Tetragonal Li4AgI5 from first principles

Li4AgI5 was modelled from Li4AgCl5 (I4/mmm; itself made from LiCl by substitution) by replacing Cl by I.

The geometry is from PBE (VASP, 520 eV cutoff) under symmetry constraints. Single-point runs followed with r2SCAN (Quantum ESPRESSO). Values from the machine-learned potential PET-MAD-S 1.6 follow a separate relaxation.

Computing times, on virtual CPUs of a shared server
Method | k-points | One run
PBE (VASP) | 5×5×5 | not given
r2SCAN (Quantum ESPRESSO) | 5×5×5 | 5.7 min on 4 CPUs
PET-MAD-S 1.6 | n/a | under 1 s on 1 CPU
One run is the wall time to compute the 10-atom cell from scratch, at fixed geometry with those k-points, plus any analysis of its bands, orbitals and charges, which differs between methods.

Spin-orbit coupling is left out of the properties listed below, though the crystal holds I. The formation energy's elemental references include the I2 molecule.

The crystal is tetragonal (I4/mmm). Its primitive cell in POSCAR format:
Li4AgI5
1.0
0 -4.2838 0
-4.2838 0 0
2.1419 -2.1419 -15.1785
Li I Ag
4 5 1
Direct
0.7991 0.2009 0.4018
0.3982 0.6018 0.2036
0.6018 0.3982 0.7964
0.2009 0.7991 0.5982
0.8979 0.1021 0.2043
0.5 0.5 0
0.1021 0.8979 0.7957
0.7006 0.2994 0.5987
0.2994 0.7006 0.4013
0 0 0

Li has 6 I at 2.99 to 3.09 Å; Ag has 6 I at 3.03 to 3.10 Å.

Property | Method and value
Band gap (eV) | PBE gives 1.50, r2SCAN gives 2.11
Formation energy (eV/atom) | PBE gives −1.090, PET-MAD-S 1.6 gives −1.284
Volume per atom (Å³) | PBE gives 27.85, PET-MAD-S 1.6 gives 27.34
Bulk modulus (GPa) | PET-MAD-S 1.6 gives 25
Harmonic-mean electron mass (m_e) | PBE gives 0.821, r2SCAN gives 0.761
Harmonic-mean hole mass (m_e) | PBE gives 0.45, r2SCAN gives 0.49

In PBE the gap is indirect; the valence edge is mainly I p and Ag d; the conduction edge is mainly Ag s.

At 0 K, PET-MAD-S 1.6 finds no imaginary vibration in a supercell of 40 atoms.